Crystal record: W2Mo2BP (P21)

The starting structure is that of Mo2C (Pbcn), with C replaced by equal parts of B and P and half of the Mo replaced by W in one ordered arrangement.

Method
VASP relaxed the cell in r2SCAN, with PBE PAW potentials (B, P, Mo_sv, W_sv), a 520 eV cutoff, Gaussian smearing of 0.1 eV. A copy was also relaxed with PBEsol (GPAW) and the machine-learned potential PET-MAD-S 1.6.

Computing times, on virtual CPUs of a shared AMD EPYC server
Method | k-points | One run
r2SCAN (VASP) | 6×6×5 | not given
PBEsol (GPAW) | 6×6×5 | 2.6 min on 8 CPUs
PET-MAD-S 1.6 | n/a | under 1 s on 1 CPU
One run is the wall time to compute the 12-atom cell from scratch, at fixed geometry with those k-points, plus any analysis of its bands, orbitals and charges, which differs between methods.

The formation energy's elemental references include orthorhombic P. The density of states is a broadened average over interpolated bands, and can be 20% or more from the value at the Fermi level itself. The k-mesh alone can make changes of about 3% in the density of states, so its trend here is hardly resolved.

Structure
The crystal is monoclinic (P21). Its primitive cell in extended XYZ format, in Å:
12
Lattice="5.5332 0 0.0085 0 5.036 0 -1.7611 0 6.0476" pbc="T T T"
B 2.82 2.096 3.317
B 0.952 4.614 2.739
P 0.133 2.965 5.785
P 3.639 0.447 0.271
Mo 1.702 1.253 1.417
Mo 2.07 3.771 4.639
Mo 4.659 1.244 2.258
Mo -0.886 3.762 3.799
W 3.809 1.283 5.184
W -0.037 3.801 0.872
W 0.904 1.231 4.265
W 2.868 3.749 1.791

Properties
Property | r2SCAN | PBEsol | PET-MAD-S 1.6
Formation energy (eV/atom) | −0.101 | −0.151 | −0.105
Volume per atom (Å³) | 14.05 | 13.81 | 14.03
Bulk modulus (GPa) | n/a | n/a | 262
Density of states within 0.4 eV of E_F (states/eV per atom) | 0.49 | 0.54 | n/a

It has no band gap in r2SCAN, and the states at the Fermi level are mainly Mo d and W d.

Stability
At 0 K, PET-MAD-S 1.6 finds no imaginary vibration in a supercell of 24 atoms.